Relaxed structures: NiMn

In NiMn, every Ni atom was replaced by Co, Ru, Rh or Pt. Each began in the structure of NiMn, and the atoms and the lattice relaxed within its symmetry.

NiMn (R-3m), spin-polarized, relaxed in LDA (VASP):
{"group": "R-3m", "cell": {"a": 2.418, "c": 23.752}, "sites": [["Mn", "6c", 0, 0, 0.3731], ["Ni", "6c", 0, 0, 0.1243]]}

NiMn (R-3m), spin-polarized, relaxed in SCAN+rVV10 (VASP):
{"group": "R-3m", "cell": {"a": 2.587, "c": 24.367}, "sites": [["Mn", "6c", 0, 0, 0.3778], ["Ni", "6c", 0, 0, 0.1262]]}

NiMn (R-3m), spin-polarized, relaxed in r2SCAN+rVV10 (our DFT code):
{"group": "R-3m", "cell": {"a": 2.6, "c": 24.582}, "sites": [["Mn", "6c", 0, 0, 0.3779], ["Ni", "6c", 0, 0, 0.1263]]}

CoMn (R-3m), relaxed in r2SCAN (our DFT code):
{"group": "R-3m", "cell": {"a": 2.428, "c": 23.897}, "sites": [["Co", "6c", 0, 0, 0.1245], ["Mn", "6c", 0, 0, 0.3751]]}

CoMn (R-3m), relaxed in PBEsol (our DFT code):
{"group": "R-3m", "cell": {"a": 2.424, "c": 23.814}, "sites": [["Co", "6c", 0, 0, 0.1244], ["Mn", "6c", 0, 0, 0.3751]]}

CoMn (R-3m), relaxed in r2SCAN+rVV10 (our DFT code):
{"group": "R-3m", "cell": {"a": 2.421, "c": 23.84}, "sites": [["Co", "6c", 0, 0, 0.1246], ["Mn", "6c", 0, 0, 0.3752]]}

CoMn (R-3m), relaxed in HSE06 (our DFT code):
{"group": "R-3m", "cell": {"a": 2.411, "c": 23.814}, "sites": [["Co", "6c", 0, 0, 0.1249], ["Mn", "6c", 0, 0, 0.3736]]}

RuMn (R-3m), not the ground state, relaxed in r2SCAN (our DFT code) (doubtful):
{"group": "R-3m", "cell": {"a": 2.601, "c": 24.974}, "sites": [["Mn", "6c", 0, 0, 0.3728], ["Ru", "6c", 0, 0, 0.1202]]}

RuMn (R-3m), not the ground state, relaxed in PBEsol (our DFT code) (doubtful):
{"group": "R-3m", "cell": {"a": 2.59, "c": 24.871}, "sites": [["Mn", "6c", 0, 0, 0.3724], ["Ru", "6c", 0, 0, 0.1207]]}

RuMn (R-3m), not the ground state, relaxed in r2SCAN+rVV10 (our DFT code) (doubtful):
{"group": "R-3m", "cell": {"a": 2.594, "c": 24.899}, "sites": [["Mn", "6c", 0, 0, 0.3726], ["Ru", "6c", 0, 0, 0.1204]]}

RuMn (R-3m), not the ground state, relaxed in HSE06 (our DFT code) (doubtful):
{"group": "R-3m", "cell": {"a": 2.582, "c": 24.87}, "sites": [["Mn", "6c", 0, 0, 0.3735], ["Ru", "6c", 0, 0, 0.1197]]}

RhMn (R-3m), not the ground state, unstable to distortion according to a learned potential, relaxed in r2SCAN (our DFT code) (doubtful):
{"group": "R-3m", "cell": {"a": 2.595, "c": 25.065}, "sites": [["Mn", "6c", 0, 0, 0.3711], ["Rh", "6c", 0, 0, 0.1204]]}

RhMn (R-3m), not the ground state, unstable to distortion according to a learned potential, relaxed in PBEsol (our DFT code) (doubtful):
{"group": "R-3m", "cell": {"a": 2.585, "c": 24.96}, "sites": [["Mn", "6c", 0, 0, 0.3713], ["Rh", "6c", 0, 0, 0.1206]]}

RhMn (R-3m), not the ground state, unstable to distortion according to a learned potential, relaxed in r2SCAN+rVV10 (our DFT code) (doubtful):
{"group": "R-3m", "cell": {"a": 2.588, "c": 24.99}, "sites": [["Mn", "6c", 0, 0, 0.3711], ["Rh", "6c", 0, 0, 0.1205]]}

RhMn (R-3m), not the ground state, unstable to distortion according to a learned potential, relaxed in HSE06 (our DFT code) (doubtful):
{"group": "R-3m", "cell": {"a": 2.575, "c": 24.908}, "sites": [["Mn", "6c", 0, 0, 0.3702], ["Rh", "6c", 0, 0, 0.1205]]}

PtMn (R-3m), not the ground state, relaxed in r2SCAN (our DFT code) (doubtful):
{"group": "R-3m", "cell": {"a": 2.653, "c": 25.757}, "sites": [["Mn", "6c", 0, 0, 0.368], ["Pt", "6c", 0, 0, 0.1185]]}

PtMn (R-3m), not the ground state, relaxed in PBEsol (our DFT code) (doubtful):
{"group": "R-3m", "cell": {"a": 2.641, "c": 25.614}, "sites": [["Mn", "6c", 0, 0, 0.3685], ["Pt", "6c", 0, 0, 0.1189]]}

PtMn (R-3m), not the ground state, relaxed in LDA (VASP) (doubtful):
{"group": "R-3m", "cell": {"a": 2.629, "c": 25.422}, "sites": [["Mn", "6c", 0, 0, 0.3682], ["Pt", "6c", 0, 0, 0.1187]]}

PtMn (R-3m), not the ground state, relaxed in SCAN+rVV10 (VASP) (doubtful):
{"group": "R-3m", "cell": {"a": 2.618, "c": 25.597}, "sites": [["Mn", "6c", 0, 0, 0.3684], ["Pt", "6c", 0, 0, 0.1184]]}

PtMn (R-3m), not the ground state, relaxed in r2SCAN+rVV10 (our DFT code) (doubtful):
{"group": "R-3m", "cell": {"a": 2.645, "c": 25.649}, "sites": [["Mn", "6c", 0, 0, 0.3682], ["Pt", "6c", 0, 0, 0.1187]]}

PtMn (R-3m), not the ground state, relaxed in HSE06 (our DFT code) (doubtful):
{"group": "R-3m", "cell": {"a": 2.635, "c": 25.681}, "sites": [["Mn", "6c", 0, 0, 0.3673], ["Pt", "6c", 0, 0, 0.1186]]}

RuMn (R-3m), held on the lattice of NiMn, relaxed in r2SCAN (our DFT code):
{"group": "R-3m", "cell": {"a": 2.62, "c": 24.72}, "sites": [["Mn", "6c", 0, 0, 0.3724], ["Ru", "6c", 0, 0, 0.1204]]}

RuMn (R-3m), held on the lattice of NiMn, relaxed in PBEsol (our DFT code):
{"group": "R-3m", "cell": {"a": 2.441, "c": 24.01}, "sites": [["Mn", "6c", 0, 0, 0.3716], ["Ru", "6c", 0, 0, 0.1212]]}

RuMn (R-3m), held on the lattice of NiMn, relaxed in r2SCAN+rVV10 (our DFT code):
{"group": "R-3m", "cell": {"a": 2.6, "c": 24.577}, "sites": [["Mn", "6c", 0, 0, 0.3723], ["Ru", "6c", 0, 0, 0.1206]]}

RuMn (R-3m), held on the lattice of NiMn, relaxed in HSE06 (our DFT code):
{"group": "R-3m", "cell": {"a": 2.759, "c": 25.147}, "sites": [["Mn", "6c", 0, 0, 0.3751], ["Ru", "6c", 0, 0, 0.1195]]}
